Relaxed structures: PdNi

In PdNi, every Ni atom was replaced by Mn, Fe or Co. Each began in the structure of PdNi, and the atoms and the lattice relaxed within its symmetry.

PdMn (P-3m1), relaxed in PBEsol (VASP) (doubtful):
{"group": "P-3m1", "cell": {"a": 2.628, "c": 8.349}, "sites": [["Mn", "2d", "1/3", "2/3", 0.3946], ["Pd", "2d", "1/3", "2/3", 0.8572]]}

PdCo (P-3m1), spin-polarized, relaxed in PBEsol (VASP):
{"group": "P-3m1", "cell": {"a": 2.641, "c": 8.4}, "sites": [["Co", "2d", "1/3", "2/3", 0.3906], ["Pd", "2d", "1/3", "2/3", 0.859]]}
